Relaxed structures: SiO2

Hydrostatic pressure was applied to SiO2. The atoms and the lattice relaxed at each pressure.

SiO2 (P42/mnm), at 2 GPa, relaxed in PBEsol (Quantum ESPRESSO):
{"group": "P4_2/mnm", "cell": {"a": 4.185, "c": 2.676}, "sites": [["O", "4f", 0.1942, 0.8058, 0.5], ["Si", "2a", 0, 0, 0]]}

SiO2 (P42/mnm), at 2 GPa, relaxed in LDA (VASP):
{"group": "P4_2/mnm", "cell": {"a": 4.152, "c": 2.669}, "sites": [["O", "4f", 0.1948, 0.8052, 0.5], ["Si", "2a", 0, 0, 0]]}

SiO2 (P42/mnm), at 2 GPa, relaxed in r2SCAN (VASP):
{"group": "P4_2/mnm", "cell": {"a": 4.171, "c": 2.669}, "sites": [["O", "4f", 0.1943, 0.8057, 0.5], ["Si", "2a", 0, 0, 0]]}

SiO2 (P42/mnm), at 4 GPa, relaxed in LDA (VASP):
{"group": "P4_2/mnm", "cell": {"a": 4.142, "c": 2.665}, "sites": [["O", "4f", 0.195, 0.805, 0.5], ["Si", "2a", 0, 0, 0]]}

SiO2 (P42/mnm), at 8 GPa, relaxed in LDA (VASP):
{"group": "P4_2/mnm", "cell": {"a": 4.123, "c": 2.658}, "sites": [["O", "4f", 0.1954, 0.8046, 0.5], ["Si", "2a", 0, 0, 0]]}

SiO2 (P42/mnm), at 8 GPa, relaxed in r2SCAN (VASP):
{"group": "P4_2/mnm", "cell": {"a": 4.141, "c": 2.659}, "sites": [["O", "4f", 0.195, 0.805, 0.5], ["Si", "2a", 0, 0, 0]]}
